Relaxed structures: Pd18TlIn26

A second Tl atom was put on In sites at different distances from the first, in Tl-doped Pd2In3. All runs used one cell of 45 atoms, in which the atoms and the lattice relaxed.

Pd18TlIn26 (R3m), relaxed in r2SCAN:
{"group": "R3m", "cell": {"a": 13.711, "c": 16.615}, "sites": [["In", "3a", 0, 0, 0.2296], ["In", "3a", 0, 0, 0.8973], ["In", "9b", 0.1081, 0.554, 0.326], ["In", "9b", 0.111, 0.5555, 0.9925], ["In", "9b", 0.111, 0.222, 0.9926], ["In", "9b", 0.2216, 0.1108, 0.7771], ["In", "9b", 0.2219, 0.111, 0.1116], ["In", "9b", 0.222, 0.111, 0.4442], ["In", "18c", 0.0003, 0.3335, 0.8961], ["Pd", "3a", 0, 0, 0.0617], ["Pd", "3a", 0, 0, 0.3938], ["Pd", "3a", 0, 0, 0.7316], ["Pd", "9b", 0.1075, 0.5538, 0.1599], ["Pd", "9b", 0.1109, 0.5554, 0.4942], ["Pd", "9b", 0.1111, 0.5556, 0.8277], ["Pd", "18c", 0.0002, 0.3329, 0.0612], ["Tl", "3a", 0, 0, 0.5653]]}

Pd18TlIn26 (R3m), relaxed in PBEsol:
{"group": "R3m", "cell": {"a": 13.628, "c": 16.51}, "sites": [["In", "3a", 0, 0, 0.2298], ["In", "3a", 0, 0, 0.8975], ["In", "9b", 0.1084, 0.5542, 0.3257], ["In", "9b", 0.111, 0.5555, 0.9922], ["In", "9b", 0.111, 0.2221, 0.9924], ["In", "9b", 0.2217, 0.1108, 0.7771], ["In", "9b", 0.2219, 0.1109, 0.4443], ["In", "9b", 0.222, 0.111, 0.1115], ["In", "18c", 0.0003, 0.3335, 0.8964], ["Pd", "3a", 0, 0, 0.0622], ["Pd", "3a", 0, 0, 0.3943], ["Pd", "3a", 0, 0, 0.7319], ["Pd", "9b", 0.1079, 0.5539, 0.1594], ["Pd", "9b", 0.1109, 0.5554, 0.4937], ["Pd", "9b", 0.1111, 0.5555, 0.8271], ["Pd", "18c", 0.0002, 0.333, 0.0617], ["Tl", "3a", 0, 0, 0.5653]]}

Pd18Tl2In25 (C2/m), close pair, relaxed in r2SCAN:
{"group": "C2/m", "cell": {"a": 13.634, "b": 13.723, "c": 9.675, "beta": 90.56}, "sites": [["In", "2a", 0, 0, 0], ["In", "4g", 0, 0.3338, 0], ["In", "4i", 0.0631, 0.5, 0.2294], ["In", "4i", 0.1658, 0.5, 0.6659], ["In", "4i", 0.2307, 0, 0.8976], ["In", "8j", 0.0635, 0.1693, 0.2276], ["In", "8j", 0.1037, 0.3334, 0.4374], ["In", "8j", 0.166, 0.1659, 0.6662], ["In", "8j", 0.2292, 0.3335, 0.8964], ["Pd", "4i", 0.0643, 0, 0.736], ["Pd", "4i", 0.105, 0.5, 0.9383], ["Pd", "4i", 0.227, 0.5, 0.394], ["Pd", "8j", 0.0608, 0.3337, 0.7281], ["Pd", "8j", 0.1055, 0.1674, 0.9387], ["Pd", "8j", 0.2301, 0.1694, 0.393], ["Tl", "4i", 0.103, 0, 0.4311]]}

Pd18Tl2In25 (C2/m), close pair, relaxed in PBEsol:
{"group": "C2/m", "cell": {"a": 13.546, "b": 13.638, "c": 9.612, "beta": 90.57}, "sites": [["In", "2a", 0, 0, 0], ["In", "4g", 0, 0.3338, 0], ["In", "4i", 0.0632, 0.5, 0.2296], ["In", "4i", 0.166, 0.5, 0.666], ["In", "4i", 0.2309, 0, 0.8978], ["In", "8j", 0.0637, 0.169, 0.228], ["In", "8j", 0.1034, 0.3335, 0.4371], ["In", "8j", 0.166, 0.1659, 0.6661], ["In", "8j", 0.2295, 0.3334, 0.8966], ["Pd", "4i", 0.0646, 0, 0.7357], ["Pd", "4i", 0.1045, 0.5, 0.9377], ["Pd", "4i", 0.2276, 0.5, 0.3944], ["Pd", "8j", 0.0615, 0.3336, 0.7286], ["Pd", "8j", 0.105, 0.1672, 0.9382], ["Pd", "8j", 0.2305, 0.1691, 0.3937], ["Tl", "4i", 0.1029, 0, 0.4316]]}

Pd18Tl2In25 (Cm), middle pair, relaxed in r2SCAN:
{"group": "Cm", "cell": {"a": 13.625, "b": 13.74, "c": 9.67, "beta": 90.65}, "sites": [["In", "2a", 0.0639, 0.5, 0.5612], ["In", "2a", 0.1018, 0, 0.7713], ["In", "2a", 0.1665, 0.5, 0.0003], ["In", "2a", 0.2281, 0, 0.2333], ["In", "2a", 0.2709, 0.5, 0.4364], ["In", "2a", 0.3959, 0.5, 0.8965], ["In", "2a", 0.4999, 0.5, 0.3337], ["In", "4b", 0.0004, 0.3333, 0.3328], ["In", "4b", 0.0634, 0.1659, 0.5629], ["In", "4b", 0.1036, 0.334, 0.7704], ["In", "4b", 0.1671, 0.1666, 0.0009], ["In", "4b", 0.2297, 0.3336, 0.2294], ["In", "4b", 0.2711, 0.1681, 0.4365], ["In", "4b", 0.3328, 0.3341, 0.6659], ["In", "4b", 0.3966, 0.1708, 0.8954], ["In", "4b", 0.4371, 0.3341, 0.1047], ["Pd", "2a", 0.0608, 0, 0.0625], ["Pd", "2a", 0.1064, 0.5, 0.2721], ["Pd", "2a", 0.2278, 0.5, 0.7277], ["Pd", "2a", 0.2665, 0, 0.9396], ["Pd", "2a", 0.3952, 0, 0.3953], ["Pd", "2a", 0.4383, 0.5, 0.6051], ["Pd", "4b", 0.0631, 0.3306, 0.0605], ["Pd", "4b", 0.1053, 0.1666, 0.2728], ["Pd", "4b", 0.2267, 0.1696, 0.7293], ["Pd", "4b", 0.2721, 0.3344, 0.9388], ["Pd", "4b", 0.3948, 0.3339, 0.3942], ["Pd", "4b", 0.4403, 0.17, 0.6039], ["Tl", "2a", 0.3342, 0, 0.6688], ["Tl", "2a", 0.4351, 0, 0.0995]]}

Pd18Tl2In25 (Cm), middle pair, relaxed in PBEsol:
{"group": "Cm", "cell": {"a": 13.543, "b": 13.653, "c": 9.612, "beta": 90.64}, "sites": [["In", "2a", 0.064, 0.5, 0.5618], ["In", "2a", 0.1018, 0, 0.7708], ["In", "2a", 0.1664, 0.5, 0.0003], ["In", "2a", 0.2285, 0, 0.2331], ["In", "2a", 0.2706, 0.5, 0.4363], ["In", "2a", 0.3962, 0.5, 0.8967], ["In", "2a", 0.4999, 0.5, 0.3336], ["In", "4b", 0.0004, 0.3333, 0.3327], ["In", "4b", 0.0635, 0.166, 0.5631], ["In", "4b", 0.1034, 0.3339, 0.7701], ["In", "4b", 0.1671, 0.1666, 0.0009], ["In", "4b", 0.23, 0.3336, 0.2297], ["In", "4b", 0.2707, 0.1679, 0.4365], ["In", "4b", 0.3329, 0.3341, 0.666], ["In", "4b", 0.3968, 0.1702, 0.8957], ["In", "4b", 0.4368, 0.334, 0.1043], ["Pd", "2a", 0.0614, 0, 0.0628], ["Pd", "2a", 0.1059, 0.5, 0.2717], ["Pd", "2a", 0.2284, 0.5, 0.7284], ["Pd", "2a", 0.2665, 0, 0.9389], ["Pd", "2a", 0.3957, 0, 0.3957], ["Pd", "2a", 0.4378, 0.5, 0.6046], ["Pd", "4b", 0.0635, 0.3309, 0.0611], ["Pd", "4b", 0.1048, 0.1666, 0.2722], ["Pd", "4b", 0.2273, 0.1693, 0.7297], ["Pd", "4b", 0.2716, 0.3342, 0.9383], ["Pd", "4b", 0.3953, 0.3338, 0.3948], ["Pd", "4b", 0.4397, 0.1697, 0.6035], ["Tl", "2a", 0.3341, 0, 0.6685], ["Tl", "2a", 0.435, 0, 0.0998]]}

Pd18Tl2In25 (R3m), far pair, relaxed in r2SCAN:
{"group": "R3m", "cell": {"a": 13.726, "c": 16.637}, "sites": [["In", "3a", 0, 0, 0.5639], ["In", "9b", 0.1079, 0.554, 0.6592], ["In", "9b", 0.1082, 0.5541, 0.9926], ["In", "9b", 0.1111, 0.2222, 0.6591], ["In", "9b", 0.2213, 0.1107, 0.4442], ["In", "9b", 0.2214, 0.1107, 0.1102], ["In", "9b", 0.2216, 0.1108, 0.778], ["In", "18c", 0.0001, 0.3336, 0.2292], ["Pd", "3a", 0, 0, 0.0643], ["Pd", "3a", 0, 0, 0.3988], ["Pd", "3a", 0, 0, 0.7275], ["Pd", "9b", 0.1074, 0.5537, 0.8265], ["Pd", "9b", 0.1075, 0.5538, 0.4933], ["Pd", "9b", 0.1108, 0.5554, 0.161], ["Pd", "18c", 0.0006, 0.3335, 0.3943], ["Tl", "3a", 0, 0, 0.233], ["Tl", "3a", 0, 0, 0.8987]]}

Pd18Tl2In25 (R3m), far pair, relaxed in PBEsol:
{"group": "R3m", "cell": {"a": 13.64, "c": 16.529}, "sites": [["In", "3a", 0, 0, 0.5641], ["In", "9b", 0.1083, 0.5542, 0.6589], ["In", "9b", 0.1085, 0.5542, 0.9924], ["In", "9b", 0.1111, 0.5556, 0.3256], ["In", "9b", 0.2214, 0.1107, 0.1104], ["In", "9b", 0.2215, 0.1107, 0.4442], ["In", "9b", 0.2216, 0.1108, 0.778], ["In", "18c", 0.0001, 0.3336, 0.2295], ["Pd", "3a", 0, 0, 0.0645], ["Pd", "3a", 0, 0, 0.399], ["Pd", "3a", 0, 0, 0.7281], ["Pd", "9b", 0.1078, 0.5539, 0.8261], ["Pd", "9b", 0.1078, 0.5539, 0.4928], ["Pd", "9b", 0.1108, 0.5554, 0.1604], ["Pd", "18c", 0.0005, 0.3335, 0.3949], ["Tl", "3a", 0, 0, 0.233], ["Tl", "3a", 0, 0, 0.8986]]}
